Relaxed structures: LaCu2Ge2

In LaCu2Ge2, one Cu atom in 10 was replaced by Ru or Au. All runs used one cell of 25 atoms, in which the atoms and the lattice relaxed.

Ru substituting for Cu in LaCu2Ge2 (I4/mmm), 1 in 10, relaxed in r2SCAN:
{"group": "I-4", "cell": {"a": 9.468, "c": 10.146}, "sites": [["Cu", "2c", 0, 0.5, 0.25], ["Cu", "8g", 0.0975, 0.795, 0.7501], ["Cu", "8g", 0.1019, 0.8006, 0.2494], ["Ge", "4e", 0, 0, 0.373], ["Ge", "8g", 0.0994, 0.302, 0.8741], ["Ge", "8g", 0.1007, 0.2971, 0.1277], ["La", "2a", 0, 0, 0], ["La", "8g", 0.0999, 0.2997, 0.4975], ["Ru", "2d", 0, 0.5, 0.75]]}

Ru substituting for Cu in LaCu2Ge2 (I4/mmm), 1 in 10, relaxed in PBE:
{"group": "I-4", "cell": {"a": 9.52, "c": 10.225}, "sites": [["Cu", "2c", 0, 0.5, 0.25], ["Cu", "8g", 0.0974, 0.7953, 0.75], ["Cu", "8g", 0.1018, 0.8007, 0.2494], ["Ge", "4e", 0, 0, 0.3735], ["Ge", "8g", 0.0995, 0.302, 0.8748], ["Ge", "8g", 0.1008, 0.2971, 0.1274], ["La", "2a", 0, 0, 0], ["La", "8g", 0.0999, 0.2999, 0.4979], ["Ru", "2d", 0, 0.5, 0.75]]}

Au substituting for Cu in LaCu2Ge2 (I4/mmm), 1 in 10, relaxed in r2SCAN:
{"group": "I-4", "cell": {"a": 9.483, "c": 10.213}, "sites": [["Au", "2d", 0, 0.5, 0.75], ["Cu", "2c", 0, 0.5, 0.25], ["Cu", "8g", 0.0957, 0.7995, 0.2512], ["Cu", "8g", 0.1003, 0.8026, 0.75], ["Ge", "4e", 0, 0, 0.3752], ["Ge", "8g", 0.1016, 0.3008, 0.1264], ["Ge", "8g", 0.1049, 0.2907, 0.8776], ["La", "2a", 0, 0, 0], ["La", "8g", 0.0993, 0.3001, 0.4996]]}

Au substituting for Cu in LaCu2Ge2 (I4/mmm), 1 in 10, relaxed in PBE:
{"group": "I-4", "cell": {"a": 9.531, "c": 10.311}, "sites": [["Au", "2d", 0, 0.5, 0.75], ["Cu", "2c", 0, 0.5, 0.25], ["Cu", "8g", 0.0958, 0.7995, 0.2514], ["Cu", "8g", 0.1002, 0.8023, 0.75], ["Ge", "4e", 0, 0, 0.3757], ["Ge", "8g", 0.1015, 0.3008, 0.126], ["Ge", "8g", 0.105, 0.2907, 0.8781], ["La", "2a", 0, 0, 0], ["La", "8g", 0.0992, 0.3002, 0.4995]]}
